YZr2Ni2 (I4/mmm)

This crystal was derived from YTi2Ni2 (I4/mmm) by replacing Ti by Ta, then replacing Ta by Zr.

r2SCAN: meta-GGA DFT (our DFT code), gave the structure
HSE06: hybrid DFT (our DFT code), relaxed for itself
PBEsol: plane-wave DFT (our DFT code), relaxed for itself

Computing times, on virtual CPUs of a shared Intel Xeon server
Method | k-points | One run
r2SCAN (our DFT code) | 9×9×9 | 3 min on 1 CPU
PBEsol (our DFT code) | 9×9×9 | 1.7 min on 1 CPU
r2SCAN+rVV10 (our DFT code) | 9×9×9 | 1.8 min on 1 CPU
HSE06 (our DFT code) | 7×7×7 | 2.6 min on 4 CPUs
RPA@r2SCAN (VASP) | n/a | not given
PBEsol+DMFT (w2dynamics) | 10×10×10 | not given
One run is the wall time to compute the 5-atom cell from scratch, at fixed geometry with those k-points, plus any analysis of its bands, orbitals and charges, which differs between methods. The RPA's time for a cell covers about twenty starts of its program, on the primitive cell and several k-meshes, which count as one run. DMFT's k-points and times are for primitive cells, which can have fewer atoms, and one run covers its bands and all the iterations of its loop.

The properties listed below are for a state with no moment on Ni. HSE06 tends to make a metal's bands too wide and its moments too large, so a GGA is often nearer to measurement. The density of states is a broadened average over interpolated bands, and can be 20% or more from the value at the Fermi level itself.

The crystal is tetragonal (I4/mmm). Its primitive cell in POSCAR format:
YZr2Ni2
1.0
-4.4675 0 0
0 4.4675 0
2.2338 -2.2338 -5.0086
Zr Ni Y
2 2 1
Direct
0.75 0.25 0.5
0.25 0.75 0.5
0.6151 0.6151 0.2303
0.3849 0.3849 0.7697
0 0 0

Formation energy (eV/atom): r2SCAN gives −0.249, HSE06 gives −0.229, PBEsol gives −0.253
Volume per atom (Å³): r2SCAN gives 19.99, HSE06 gives 19.96, PBEsol gives 19.44
Bulk modulus (GPa): HSE06 gives 103, PBEsol gives 108
Density of states at E_F (states/eV per atom): r2SCAN gives 0.75, HSE06 gives 0.56, PBEsol gives 0.86
Shear modulus (GPa): HSE06 gives 43, PBEsol gives 38
Debye temperature from elasticity (K): HSE06 gives 315, PBEsol gives 296

It has no band gap in r2SCAN, and the states at the Fermi level are mainly Zr d, Y d and Ni d. It has none in HSE06 either. The machine-learned potential MACE-MPA-0 disagrees on the shear modulus, giving 22 GPa. Dynamical mean-field theory (PBEsol+DMFT in w2dynamics; U = 8.5 eV and J = 0.93 eV on Ni d) describes the paramagnet at 600 K. Such results depend on U and J. The paramagnet is a Fermi liquid. It has a mass enhancement of 1.1 and no large unscreened d moment.

At 0 K, r2SCAN finds no imaginary vibration at the zone centre. The RPA's numerical error is about 5 meV per atom in a crystal with a clear gap and 15 in one without, or at times three times that, so it doesn't resolve smaller differences. Its formation energies count from magnetic elements whose own energies can be 0.1 to 0.2 eV per atom off. In RPA@r2SCAN (VASP), at the r2SCAN geometry, this crystal's formation energy from the elements is −0.223 eV/atom.